Relaxed structures: Pb3Sn3S4Se2

In Pb3Sn3S4Se2, every Pb atom was replaced by Mg, Ge or Cd. Each began in the structure of Pb3Sn3S4Se2, and the atoms and the lattice relaxed within its symmetry.

Pb3Sn3S4Se2 (P3m1), relaxed in PBEsol (our DFT code):
{"group": "P3m1", "cell": {"a": 4.16, "c": 20.406}, "sites": [["Pb", "1a", 0, 0, 0.3315], ["Pb", "1b", "1/3", "2/3", 0.4986], ["Pb", "1c", "2/3", "1/3", 0.1643], ["S", "1a", 0, 0, 0.0792], ["S", "1b", "1/3", "2/3", 0.2471], ["S", "1b", "1/3", "2/3", 0.7521], ["S", "1c", "2/3", "1/3", 0.4147], ["Se", "1a", 0, 0, 0.5893], ["Se", "1c", "2/3", "1/3", 0.9157], ["Sn", "1a", 0, 0, 0.831], ["Sn", "1b", "1/3", "2/3", 0.002], ["Sn", "1c", "2/3", "1/3", 0.6744]]}

Pb3Sn3S4Se2 (P3m1), relaxed in LDA (VASP):
{"group": "P3m1", "cell": {"a": 4.127, "c": 20.242}, "sites": [["Pb", "1a", 0, 0, 0.3313], ["Pb", "1b", "1/3", "2/3", 0.4983], ["Pb", "1c", "2/3", "1/3", 0.1642], ["S", "1a", 0, 0, 0.0794], ["S", "1b", "1/3", "2/3", 0.2473], ["S", "1b", "1/3", "2/3", 0.7523], ["S", "1c", "2/3", "1/3", 0.4147], ["Se", "1a", 0, 0, 0.5894], ["Se", "1c", "2/3", "1/3", 0.9159], ["Sn", "1a", 0, 0, 0.8309], ["Sn", "1b", "1/3", "2/3", 0.002], ["Sn", "1c", "2/3", "1/3", 0.6742]]}

Pb3Sn3S4Se2 (P3m1), relaxed in r2SCAN (our DFT code):
{"group": "P3m1", "cell": {"a": 4.213, "c": 20.66}, "sites": [["Pb", "1a", 0, 0, 0.3306], ["Pb", "1b", "1/3", "2/3", 0.4977], ["Pb", "1c", "2/3", "1/3", 0.1635], ["S", "1a", 0, 0, 0.0803], ["S", "1b", "1/3", "2/3", 0.2482], ["S", "1b", "1/3", "2/3", 0.7531], ["S", "1c", "2/3", "1/3", 0.4158], ["Se", "1a", 0, 0, 0.5899], ["Se", "1c", "2/3", "1/3", 0.9166], ["Sn", "1a", 0, 0, 0.8303], ["Sn", "1b", "1/3", "2/3", 0.0009], ["Sn", "1c", "2/3", "1/3", 0.6731]]}

Mg3Sn3S4Se2 (P3m1), unstable to distortion according to a learned potential, relaxed in LDA (VASP):
{"group": "P3m1", "cell": {"a": 3.836, "c": 19.646}, "sites": [["Mg", "1a", 0, 0, 0.3304], ["Mg", "1b", "1/3", "2/3", 0.4765], ["Mg", "1c", "2/3", "1/3", 0.1844], ["S", "1a", 0, 0, 0.1152], ["S", "1b", "1/3", "2/3", 0.259], ["S", "1b", "1/3", "2/3", 0.7417], ["S", "1c", "2/3", "1/3", 0.405], ["Se", "1a", 0, 0, 0.5555], ["Se", "1c", "2/3", "1/3", 0.9274], ["Sn", "1a", 0, 0, 0.8306], ["Sn", "1b", "1/3", "2/3", 0.0219], ["Sn", "1c", "2/3", "1/3", 0.6525]]}

Mg3Sn3S4Se2 (P3m1), unstable to distortion according to a learned potential, relaxed in r2SCAN (our DFT code):
{"group": "P3m1", "cell": {"a": 3.923, "c": 19.818}, "sites": [["Mg", "1a", 0, 0, 0.3302], ["Mg", "1b", "1/3", "2/3", 0.4772], ["Mg", "1c", "2/3", "1/3", 0.1833], ["S", "1a", 0, 0, 0.1144], ["S", "1b", "1/3", "2/3", 0.2591], ["S", "1b", "1/3", "2/3", 0.7428], ["S", "1c", "2/3", "1/3", 0.4059], ["Se", "1a", 0, 0, 0.5566], ["Se", "1c", "2/3", "1/3", 0.9269], ["Sn", "1a", 0, 0, 0.8302], ["Sn", "1b", "1/3", "2/3", 0.0207], ["Sn", "1c", "2/3", "1/3", 0.6529]]}

Ge3Sn3S4Se2 (P3m1), unstable to distortion according to a learned potential, relaxed in LDA (VASP):
{"group": "P3m1", "cell": {"a": 3.922, "c": 19.599}, "sites": [["Ge", "1a", 0, 0, 0.3343], ["Ge", "1b", "1/3", "2/3", 0.484], ["Ge", "1c", "2/3", "1/3", 0.1846], ["S", "1a", 0, 0, 0.1027], ["S", "1b", "1/3", "2/3", 0.2521], ["S", "1b", "1/3", "2/3", 0.7405], ["S", "1c", "2/3", "1/3", 0.4022], ["Se", "1a", 0, 0, 0.5593], ["Se", "1c", "2/3", "1/3", 0.9228], ["Sn", "1a", 0, 0, 0.8348], ["Sn", "1b", "1/3", "2/3", 0.0226], ["Sn", "1c", "2/3", "1/3", 0.6601]]}

Cd3Sn3S4Se2 (P3m1), relaxed in LDA (VASP):
{"group": "P3m1", "cell": {"a": 3.955, "c": 19.415}, "sites": [["Cd", "1a", 0, 0, 0.3305], ["Cd", "1b", "1/3", "2/3", 0.482], ["Cd", "1c", "2/3", "1/3", 0.1793], ["S", "1a", 0, 0, 0.1032], ["S", "1b", "1/3", "2/3", 0.2544], ["S", "1b", "1/3", "2/3", 0.7452], ["S", "1c", "2/3", "1/3", 0.4086], ["Se", "1a", 0, 0, 0.5662], ["Se", "1c", "2/3", "1/3", 0.9245], ["Sn", "1a", 0, 0, 0.8308], ["Sn", "1b", "1/3", "2/3", 0.0178], ["Sn", "1c", "2/3", "1/3", 0.6576]]}

Cd3Sn3S4Se2 (P3m1), relaxed in r2SCAN (our DFT code):
{"group": "P3m1", "cell": {"a": 4.031, "c": 19.793}, "sites": [["Cd", "1a", 0, 0, 0.3302], ["Cd", "1b", "1/3", "2/3", 0.4827], ["Cd", "1c", "2/3", "1/3", 0.178], ["S", "1a", 0, 0, 0.1032], ["S", "1b", "1/3", "2/3", 0.255], ["S", "1b", "1/3", "2/3", 0.7458], ["S", "1c", "2/3", "1/3", 0.4088], ["Se", "1a", 0, 0, 0.5668], ["Se", "1c", "2/3", "1/3", 0.9245], ["Sn", "1a", 0, 0, 0.8306], ["Sn", "1b", "1/3", "2/3", 0.0165], ["Sn", "1c", "2/3", "1/3", 0.658]]}

Cd3Sn3S4Se2 (P3m1), held on the lattice of Pb3Sn3S4Se2, relaxed in PBEsol (our DFT code):
{"group": "P3m1", "cell": {"a": 4.16, "c": 20.406}, "sites": [["Cd", "1a", 0, 0, 0.3172], ["Cd", "1b", "1/3", "2/3", 0.4706], ["Cd", "1c", "2/3", "1/3", 0.1655], ["S", "1a", 0, 0, 0.1145], ["S", "1b", "1/3", "2/3", 0.2657], ["S", "1b", "1/3", "2/3", 0.7548], ["S", "1c", "2/3", "1/3", 0.4194], ["Se", "1a", 0, 0, 0.5745], ["Se", "1c", "2/3", "1/3", 0.9322], ["Sn", "1a", 0, 0, 0.824], ["Sn", "1b", "1/3", "2/3", 0.0099], ["Sn", "1c", "2/3", "1/3", 0.6516]]}

Cd3Sn3S4Se2 (P3m1), held on the lattice of Pb3Sn3S4Se2, relaxed in LDA (VASP):
{"group": "P3m1", "cell": {"a": 4.127, "c": 20.245}, "sites": [["Cd", "1a", 0, 0, 0.3196], ["Cd", "1b", "1/3", "2/3", 0.4726], ["Cd", "1c", "2/3", "1/3", 0.1683], ["S", "1a", 0, 0, 0.1126], ["S", "1b", "1/3", "2/3", 0.2633], ["S", "1b", "1/3", "2/3", 0.7532], ["S", "1c", "2/3", "1/3", 0.4171], ["Se", "1a", 0, 0, 0.5727], ["Se", "1c", "2/3", "1/3", 0.9313], ["Sn", "1a", 0, 0, 0.8253], ["Sn", "1b", "1/3", "2/3", 0.0117], ["Sn", "1c", "2/3", "1/3", 0.6523]]}

Cd3Sn3S4Se2 (P3m1), held on the lattice of Pb3Sn3S4Se2, relaxed in r2SCAN (our DFT code):
{"group": "P3m1", "cell": {"a": 4.208, "c": 20.861}, "sites": [["Cd", "1a", 0, 0, 0.3129], ["Cd", "1b", "1/3", "2/3", 0.4647], ["Cd", "1c", "2/3", "1/3", 0.1621], ["S", "1a", 0, 0, 0.1207], ["S", "1b", "1/3", "2/3", 0.271], ["S", "1b", "1/3", "2/3", 0.758], ["S", "1c", "2/3", "1/3", 0.4226], ["Se", "1a", 0, 0, 0.5763], ["Se", "1c", "2/3", "1/3", 0.9354], ["Sn", "1a", 0, 0, 0.8213], ["Sn", "1b", "1/3", "2/3", 0.0072], ["Sn", "1c", "2/3", "1/3", 0.6478]]}
